Relaxed structures: Hf4C3N

One point defect at a time was put into Hf4C3N: N-on-C antisite (site 2 of 2); N vacancy. The perfect cell has 32 atoms. Its lattice was held, and the atoms relaxed.

A neutral N-on-C antisite (site 2 of 2) in Hf4C3N (R-3m), 32-atom cell, relaxed in PBE (VASP):
{"group": "R-3m", "cell": {"a": 6.544, "c": 31.986}, "sites": [["C", "6c", 0, 0, 0.251], ["C", "9d", 0, 0.5, 0.5], ["C", "18h", 0.0011, 0.5006, 0.2513], ["Hf", "6c", 0, 0, 0.1253], ["Hf", "6c", 0, 0, 0.376], ["Hf", "18h", 0.0001, 0.5, 0.376], ["Hf", "18h", 0.0011, 0.5005, 0.8748], ["N", "3a", 0, 0, 0], ["N", "3b", 0, 0, 0.5], ["N", "9e", 0, 0.5, 0]]}

A neutral N vacancy in Hf4C3N (R-3m), 32-atom cell, relaxed in PBE (VASP):
{"group": "R-3m", "cell": {"a": 6.544, "c": 31.986}, "sites": [["C", "3b", 0, 0, 0.5], ["C", "6c", 0, 0, 0.2519], ["C", "9d", 0, 0.5, 0.5], ["C", "18h", 0.0007, 0.5003, 0.7481], ["Hf", "6c", 0, 0, 0.1249], ["Hf", "6c", 0, 0, 0.3759], ["Hf", "18h", 0.001, 0.5005, 0.1257], ["Hf", "18h", 0.0078, 0.5039, 0.3765], ["N", "9e", 0, 0.5, 0]]}
